Relaxed structures: Cd8Zn3HgS2Se10

In Cd8Zn3HgS2Se10, one Se atom in 10 (site 4 of 10) was replaced by As, Sb or Bi. All runs used one cell of 24 atoms, in which the atoms and the lattice relaxed.

Cd8Zn3HgS2Se10 (P1), relaxed in PBE:
24
Lattice="7.9147 -2.1305 -0.0103 -0.0011 -8.5259 -0.0007 2.7064 -4.2634 -9.8007" pbc="T T T"
Zn 6.927 -12.787 -9.318
Hg 6.903 -8.534 -9.302
Cd 3.273 -10.679 -8.672
Cd 3.314 -6.374 -8.641
S 3.117 -8.533 -7.258
S 3.082 -4.257 -7.214
Se 7.3 -12.789 -6.832
Se 7.322 -8.524 -6.634
Cd 8.768 -10.683 -6.044
Cd 8.748 -6.366 -5.983
Cd 4.967 -4.254 -5.494
Cd 4.92 -8.534 -5.447
Se 4.71 -10.671 -3.887
Se 4.729 -6.38 -3.9
Se 1.304 -8.526 -3.373
Se 1.327 -4.262 -3.314
Zn 2.538 -6.413 -2.707
Zn 2.521 -2.111 -2.679
Cd 6.798 -10.629 -2.213
Cd 6.801 -6.42 -2.204
Se 6.609 -4.26 -0.684
Se 6.455 -8.526 -0.614
Se 2.889 -6.52 -0.231
Se 2.913 -2.007 -0.217

As substituting for Se (site 4 of 10) in Cd8Zn3HgS2Se10 (P1), 1 in 10, spin-polarized, relaxed in PBE:
24
Lattice="7.909 -2.0895 -0.0043 -0.0131 -8.4069 0.0082 2.6949 -4.1895 -9.9122" pbc="T T T"
Hg 6.784 -8.254 -9.453
Zn 6.954 -12.639 -9.389
Cd 3.28 -10.539 -8.742
Cd 3.376 -6.289 -8.726
S 3.107 -8.416 -7.302
S 3.064 -4.198 -7.258
Se 7.271 -12.598 -6.902
Se 7.279 -8.404 -6.767
Cd 8.755 -10.513 -6.103
Cd 8.72 -6.29 -6.033
Cd 4.959 -4.194 -5.556
Cd 4.927 -8.412 -5.5
Se 4.715 -10.521 -3.913
Se 4.719 -6.286 -3.911
Se 1.268 -8.397 -3.442
Se 1.294 -4.204 -3.371
Zn 2.512 -6.327 -2.732
Zn 2.529 -2.075 -2.711
Cd 6.787 -10.487 -2.219
Cd 6.781 -6.285 -2.206
Se 6.48 -8.389 -0.588
Se 6.591 -4.177 -0.611
As 2.849 -1.907 -0.298
Se 2.89 -6.446 -0.239

Sb substituting for Se (site 4 of 10) in Cd8Zn3HgS2Se10 (P1), 1 in 10, spin-polarized, relaxed in PBE:
24
Lattice="7.9424 -2.0806 -0.0035 -0.034 -8.4479 0.0028 2.6946 -4.2095 -10.0055" pbc="T T T"
Hg 6.829 -8.431 -9.526
Zn 7.062 -12.601 -9.428
Cd 3.274 -10.588 -8.807
Cd 3.269 -6.337 -8.72
S 3.073 -8.481 -7.33
S 3.048 -4.2 -7.302
Se 7.277 -12.616 -6.943
Se 7.292 -8.427 -6.83
Cd 8.75 -10.534 -6.124
Cd 8.72 -6.299 -6.106
Cd 4.936 -8.432 -5.562
Cd 4.96 -4.214 -5.611
Se 4.734 -10.559 -3.99
Se 4.741 -6.309 -3.949
Se 1.23 -8.416 -3.479
Se 1.284 -4.24 -3.45
Zn 2.523 -2.095 -2.88
Zn 2.519 -6.358 -2.791
Cd 6.772 -10.506 -2.232
Cd 6.822 -6.277 -2.238
Se 6.543 -8.382 -0.603
Se 6.618 -4.175 -0.63
Se 2.869 -6.516 -0.262
Sb 2.848 -1.901 -0.305

Bi substituting for Se (site 4 of 10) in Cd8Zn3HgS2Se10 (P1), 1 in 10, spin-polarized, relaxed in PBE:
24
Lattice="7.9491 -2.0737 -0.0022 -0.0441 -8.457 0.0037 2.6915 -4.2096 -10.0641" pbc="T T T"
Hg 6.794 -8.463 -9.593
Zn 7.112 -12.568 -9.447
Cd 3.274 -10.602 -8.846
Cd 3.204 -6.355 -8.717
S 3.066 -8.507 -7.345
S 3.046 -4.196 -7.324
Se 7.274 -12.618 -6.968
Se 7.291 -8.422 -6.884
Cd 8.735 -10.526 -6.154
Cd 8.716 -6.302 -6.14
Cd 4.951 -8.43 -5.593
Cd 4.962 -4.221 -5.637
Se 4.748 -10.564 -4.022
Se 4.755 -6.314 -3.963
Se 1.211 -8.411 -3.512
Se 1.278 -4.253 -3.483
Zn 2.515 -2.099 -3
Zn 2.527 -6.37 -2.816
Cd 6.767 -10.509 -2.229
Cd 6.834 -6.258 -2.236
Se 6.569 -8.374 -0.603
Se 6.615 -4.163 -0.621
Se 2.858 -6.559 -0.272
Bi 2.802 -1.849 -0.343
